Relaxed structures: AlBN2

In AlBN2, every N atom was replaced by P, As or Sb. Each began in the structure of AlBN2, and the atoms and the lattice relaxed within its symmetry.

AlBN2 (P-6m2), unstable to distortion according to a learned potential, relaxed in PBE+D3(BJ) (our DFT code):
{"group": "P-6m2", "cell": {"a": 2.867, "c": 6.851}, "sites": [["Al", "1b", 0, 0, 0.5], ["B", "1a", 0, 0, 0], ["N", "1d", "1/3", "2/3", 0.5], ["N", "1e", "2/3", "1/3", 0]]}

AlBN2 (P-6m2), unstable to distortion according to a learned potential, relaxed in LDA (Quantum ESPRESSO):
{"group": "P-6m2", "cell": {"a": 2.85, "c": 6.786}, "sites": [["Al", "1b", 0, 0, 0.5], ["B", "1a", 0, 0, 0], ["N", "1d", "1/3", "2/3", 0.5], ["N", "1e", "2/3", "1/3", 0]]}

AlBN2 (P-6m2), unstable to distortion according to a learned potential, relaxed in r2SCAN+D3(BJ) (VASP):
{"group": "P-6m2", "cell": {"a": 2.857, "c": 6.935}, "sites": [["Al", "1b", 0, 0, 0.5], ["B", "1a", 0, 0, 0], ["N", "1d", "1/3", "2/3", 0.5], ["N", "1e", "2/3", "1/3", 0]]}

AlBP2 (P-6m2), unstable to distortion according to a learned potential, relaxed in LDA (Quantum ESPRESSO):
{"group": "P-6m2", "cell": {"a": 3.606, "c": 6.925}, "sites": [["Al", "1b", 0, 0, 0.5], ["B", "1a", 0, 0, 0], ["P", "1d", "1/3", "2/3", 0.5], ["P", "1e", "2/3", "1/3", 0]]}

AlBP2 (P-6m2), unstable to distortion according to a learned potential, relaxed in r2SCAN+D3(BJ) (VASP):
{"group": "P-6m2", "cell": {"a": 3.618, "c": 7.35}, "sites": [["Al", "1b", 0, 0, 0.5], ["B", "1a", 0, 0, 0], ["P", "1d", "1/3", "2/3", 0.5], ["P", "1e", "2/3", "1/3", 0]]}

AlBAs2 (P-6m2), unstable to distortion according to a learned potential, relaxed in PBE+D3(BJ) (our DFT code) (doubtful):
{"group": "P-6m2", "cell": {"a": 3.794, "c": 6.735}, "sites": [["Al", "1b", 0, 0, 0.5], ["As", "1d", "1/3", "2/3", 0.5], ["As", "1e", "2/3", "1/3", 0], ["B", "1a", 0, 0, 0]]}

AlBAs2 (P-6m2), unstable to distortion according to a learned potential, relaxed in LDA (Quantum ESPRESSO):
{"group": "P-6m2", "cell": {"a": 3.759, "c": 6.888}, "sites": [["Al", "1b", 0, 0, 0.5], ["As", "1d", "1/3", "2/3", 0.5], ["As", "1e", "2/3", "1/3", 0], ["B", "1a", 0, 0, 0]]}

AlBAs2 (P-6m2), unstable to distortion according to a learned potential, relaxed in r2SCAN+D3(BJ) (VASP) (doubtful: it relaxed to a cell whose proportions differ from the given one's by over 8%):
{"group": "P-6m2", "cell": {"a": 3.766, "c": 7.48}, "sites": [["Al", "1b", 0, 0, 0.5], ["As", "1d", "1/3", "2/3", 0.5], ["As", "1e", "2/3", "1/3", 0], ["B", "1a", 0, 0, 0]]}
